Crystal record: AgCu2PTe4 (I-42m)

AgCu2PTe4 was built from AgCu2AsTe4 (I-42m) by replacing As by P.

Method
We optimised the atoms and lattice with plane-wave r2SCAN in our DFT code, keeping the symmetry. For comparison we relaxed it with the hybrid HSE06 (our DFT code).

Computing times, on virtual CPUs of a shared AMD EPYC server
Method | k-points | One run
r2SCAN (our DFT code) | 8×8×8 | 2.8 min on 1 CPU
SCAN+rVV10 (VASP) | 8×8×8 | not given
HSE06 (our DFT code) | 8×8×8 | 73 s on 16 CPUs
One run is the wall time to compute the 8-atom cell from scratch, at fixed geometry with those k-points, plus any analysis of its bands, orbitals and charges, which differs between methods.

Spin-orbit coupling is left out of the properties listed below, though the crystal holds Te. The formation energy's elemental references include orthorhombic P. For the thermal conductivity, force constants were fitted to randomly displaced supercells, with k-meshes of their own, for the phonons' Boltzmann equation with three-phonon, four-phonon and isotope scattering. The crystal is perfect, ordered and at its 0 K volume, and conduction and scattering by electrons are left out. With r2SCAN or PBEsol, half of about 90 measured crystals came within a fifth and nine in ten within a factor of 2, not counting the softest and most anharmonic, for which no value is given. Heat that tunnels between modes is added, by Wigner's formula. Where a gap was too narrow for Born charges, long-range dipole forces are left out, which in tests changed a value by up to about 10%. A random alloy can conduct several times less than an ordered one, and tens of times less if its masses differ widely. A learned potential lacks long-range dipole forces, and is typically 10 to 25% from DFT.

Structure
{"space_group": "I-42m (No. 121)", "abc_angstrom": [6.143, 6.143, 11.47], "angles": [90, 90, 90], "sites": [["Cu", "4d", 0, 0.5, 0.25], ["P", "2b", 0, 0, 0.5], ["Ag", "2a", 0, 0, 0], ["Te", "8i", 0.2673, 0.2673, 0.1341]]}

Properties
Property | Method and value
Band gap (eV) | r2SCAN gives 0.04, HSE06 gives 0.72
Formation energy (eV/atom) | r2SCAN gives −0.036, HSE06 gives −0.109
Volume per atom (Å³) | r2SCAN gives 27.05, HSE06 gives 27.28
Mean lattice thermal conductivity at 300 K (W/(m K)) | r2SCAN gives 2.42

Stability
At 0 K, r2SCAN finds no imaginary vibration at the zone centre.